Relaxed structures: Cu3Ge

In Cu3Ge, a fraction x of the Ge atoms was replaced by Al. Every composition used one cell of 16 atoms with 4 of these sites, and the atoms and the lattice relaxed.

Cu12AlGe3 (Im-3m), relaxed in PBEsol (VASP):
{"group": "Im-3m", "cell": {"a": 7.311}, "sites": [["Al", "2a", 0, 0, 0], ["Cu", "24h", 0, 0.249, 0.249], ["Ge", "6b", 0, 0, 0.5]]}

Cu6AlGe (P4/mmm), relaxed in r2SCAN (VASP):
{"group": "P4/mmm", "cell": {"a": 5.183, "c": 3.638}, "sites": [["Al", "1a", 0, 0, 0], ["Cu", "2f", 0, 0.5, 0], ["Cu", "4k", 0.2484, 0.2484, 0.5], ["Ge", "1c", 0.5, 0.5, 0]]}

Cu6AlGe (P4/mmm), relaxed in PBEsol (VASP):
{"group": "P4/mmm", "cell": {"a": 5.166, "c": 3.631}, "sites": [["Al", "1a", 0, 0, 0], ["Cu", "2f", 0, 0.5, 0], ["Cu", "4k", 0.2487, 0.2487, 0.5], ["Ge", "1c", 0.5, 0.5, 0]]}

Cu12Al3Ge (Im-3m), relaxed in PBEsol (VASP):
{"group": "Im-3m", "cell": {"a": 7.277}, "sites": [["Al", "6b", 0, 0, 0.5], ["Cu", "24h", 0, 0.2507, 0.2507], ["Ge", "2a", 0, 0, 0]]}

Cu3Al (Pm-3m), relaxed in r2SCAN (VASP):
{"group": "Pm-3m", "cell": {"a": 3.643}, "sites": [["Al", "1a", 0, 0, 0], ["Cu", "3c", 0, 0.5, 0.5]]}
